Relaxed structures: CdHg3Te4

Shear strain was applied to CdHg3Te4 between [001] and [100]. The strain is the decrease of the right angle between them, in hundredths of a radian. Indices refer to the conventional cell of the ordered crystal (Amm2). On the cubic axes of the simpler crystal in which Cd and Hg aren't told apart, [001] is of the type <100> and [100] is of the type <110>. Only the atoms relaxed in the strained cells.

CdHg3Te4 (Amm2), relaxed in SG4 (VASP):
{"group": "Amm2", "cell": {"a": 4.609, "b": 9.21, "c": 13.001}, "sites": [["Cd", "2b", 0.5, 0, 0.9996], ["Hg", "2b", 0.5, 0, 0.5002], ["Hg", "4d", 0, 0.2497, 0.25], ["Te", "2a", 0, 0, 0.3752], ["Te", "2a", 0, 0, 0.8752], ["Te", "4e", 0.5, 0.2496, 0.1249]]}

CdHg3Te4 (Amm2), relaxed in HSE12 (our DFT code):
{"group": "Amm2", "cell": {"a": 4.626, "b": 9.246, "c": 13.085}, "sites": [["Cd", "2b", 0.5, 0, 0.9994], ["Hg", "2b", 0.5, 0, 0.5004], ["Hg", "4d", 0, 0.2497, 0.7499], ["Te", "2a", 0, 0, 0.3752], ["Te", "2a", 0, 0, 0.875], ["Te", "4e", 0.5, 0.2497, 0.125]]}

CdHg3Te4 (Amm2), relaxed in PBEsol+D3 (SIESTA):
{"group": "Amm2", "cell": {"a": 4.521, "b": 9.05, "c": 12.805}, "sites": [["Cd", "2b", 0.5, 0, 0.0001], ["Hg", "2b", 0.5, 0, 0.5], ["Hg", "4d", 0, 0.249, 0.25], ["Te", "2a", 0, 0, 0.3753], ["Te", "2a", 0, 0, 0.8747], ["Te", "4e", 0.5, 0.2499, 0.1249]]}

CdHg3Te4 (Amm2), +1.8% shear strain between [001] and [100], relaxed in r2SCAN (our DFT code):
{"group": "Cm", "cell": {"a": 13.122, "b": 9.294, "c": 4.652, "beta": 91.03}, "sites": [["Cd", "2a", 0.0003, 0, 0.4973], ["Hg", "2a", 0.4998, 0, 0.497], ["Hg", "4b", 0.25, 0.2501, 0.9974], ["Te", "2a", 0.1246, 0, 0.0024], ["Te", "2a", 0.1248, 0.5, 0.0026], ["Te", "4b", 0.3752, 0.2505, 0.5029]]}

CdHg3Te4 (Amm2), +1.8% shear strain between [001] and [100], relaxed in PBEsol (our DFT code):
{"group": "Cm", "cell": {"a": 12.992, "b": 9.203, "c": 4.606, "beta": 91.03}, "sites": [["Cd", "2a", 0.0003, 0, 0.497], ["Hg", "2a", 0.4999, 0, 0.497], ["Hg", "4b", 0.25, 0.2501, 0.9975], ["Te", "2a", 0.1246, 0, 0.0022], ["Te", "2a", 0.1249, 0.5, 0.0027], ["Te", "4b", 0.3752, 0.2505, 0.503]]}

CdHg3Te4 (Amm2), +1.8% shear strain between [001] and [100], relaxed in HSE12 (our DFT code):
{"group": "Cm", "cell": {"a": 13.08, "b": 9.247, "c": 4.627, "beta": 91.03}, "sites": [["Cd", "2a", 0.0007, 0, 0.4974], ["Hg", "2a", 0.4995, 0, 0.4985], ["Hg", "4b", 0.25, 0.2499, 0.9978], ["Te", "2a", 0.1247, 0.5, 0.0024], ["Te", "2a", 0.1251, 0, 0.0018], ["Te", "4b", 0.375, 0.2504, 0.5022]]}

CdHg3Te4 (Amm2), +3.6% shear strain between [001] and [100], relaxed in r2SCAN (our DFT code):
{"group": "Cm", "cell": {"a": 13.124, "b": 9.294, "c": 4.652, "beta": 92.06}, "sites": [["Cd", "2a", 0.0002, 0, 0.4947], ["Hg", "2a", 0.4999, 0, 0.4942], ["Hg", "4b", 0.25, 0.25, 0.9949], ["Te", "2a", 0.1245, 0, 0.0048], ["Te", "2a", 0.1249, 0.5, 0.0052], ["Te", "4b", 0.3752, 0.2504, 0.5057]]}

CdHg3Te4 (Amm2), +3.6% shear strain between [001] and [100], relaxed in PBEsol (our DFT code):
{"group": "Cm", "cell": {"a": 12.994, "b": 9.203, "c": 4.607, "beta": 92.06}, "sites": [["Cd", "2a", 0.0002, 0, 0.494], ["Hg", "2a", 0.4999, 0, 0.4942], ["Hg", "4b", 0.25, 0.25, 0.9952], ["Te", "2a", 0.1245, 0, 0.0042], ["Te", "2a", 0.1249, 0.5, 0.0053], ["Te", "4b", 0.3752, 0.2504, 0.506]]}

CdHg3Te4 (Amm2), +3.6% shear strain between [001] and [100], relaxed in HSE12 (our DFT code):
{"group": "Cm", "cell": {"a": 13.082, "b": 9.247, "c": 4.628, "beta": 92.06}, "sites": [["Cd", "2a", 0.0007, 0, 0.4941], ["Hg", "2a", 0.4994, 0, 0.4965], ["Hg", "4b", 0.25, 0.25, 0.9956], ["Te", "2a", 0.1247, 0.5, 0.0051], ["Te", "2a", 0.1252, 0, 0.0034], ["Te", "4b", 0.3751, 0.2504, 0.5048]]}

CdHg3Te4 (Amm2), +5.4% shear strain between [001] and [100], relaxed in r2SCAN (our DFT code):
{"group": "Cm", "cell": {"a": 13.127, "b": 9.294, "c": 4.653, "beta": 93.09}, "sites": [["Cd", "2a", 0.0001, 0, 0.4923], ["Hg", "2a", 0.4999, 0, 0.4913], ["Hg", "4b", 0.2499, 0.2499, 0.9922], ["Te", "2a", 0.1245, 0, 0.0074], ["Te", "2a", 0.125, 0.5, 0.0078], ["Te", "4b", 0.3753, 0.2504, 0.5084]]}

CdHg3Te4 (Amm2), +5.4% shear strain between [001] and [100], relaxed in PBEsol (our DFT code):
{"group": "Cm", "cell": {"a": 12.996, "b": 9.203, "c": 4.607, "beta": 93.09}, "sites": [["Cd", "2a", 0, 0, 0.4912], ["Hg", "2a", 0.4999, 0, 0.4914], ["Hg", "4b", 0.2499, 0.2499, 0.9925], ["Te", "2a", 0.1245, 0, 0.0065], ["Te", "2a", 0.125, 0.5, 0.008], ["Te", "4b", 0.3753, 0.2504, 0.5088]]}

CdHg3Te4 (Amm2), +5.4% shear strain between [001] and [100], relaxed in SG4 (VASP):
{"group": "Cm", "cell": {"a": 13.006, "b": 9.21, "c": 4.611, "beta": 93.09}, "sites": [["Cd", "2a", 0.5, 0.5, 0.4911], ["Hg", "2a", 0.4999, 0, 0.4912], ["Hg", "4b", 0.2499, 0.25, 0.9925], ["Te", "2a", 0.1247, 0, 0.0066], ["Te", "2a", 0.125, 0.5, 0.0081], ["Te", "4b", 0.3753, 0.2502, 0.509]]}

CdHg3Te4 (Amm2), +5.4% shear strain between [001] and [100], relaxed in HSE12 (our DFT code):
{"group": "Cm", "cell": {"a": 13.085, "b": 9.247, "c": 4.629, "beta": 93.09}, "sites": [["Cd", "2a", 0.0004, 0, 0.4907], ["Hg", "2a", 0.4995, 0, 0.4942], ["Hg", "4b", 0.2499, 0.2499, 0.9937], ["Te", "2a", 0.1248, 0.5, 0.0077], ["Te", "2a", 0.1251, 0, 0.0049], ["Te", "4b", 0.3751, 0.2503, 0.5076]]}

CdHg3Te4 (Amm2), +5.4% shear strain between [001] and [100], relaxed in PBEsol+D3 (SIESTA):
{"group": "Cm", "cell": {"a": 12.811, "b": 9.05, "c": 4.523, "beta": 93.09}, "sites": [["Cd", "2a", 0.4985, 0.5, 0.4622], ["Hg", "2a", 0, 0.5, 0.4911], ["Hg", "4b", 0.25, 0.2507, 0.0058], ["Te", "2a", 0.1248, 0, 0.9844], ["Te", "2a", 0.125, 0.5, 0.0108], ["Te", "4b", 0.3759, 0.2501, 0.5199]]}
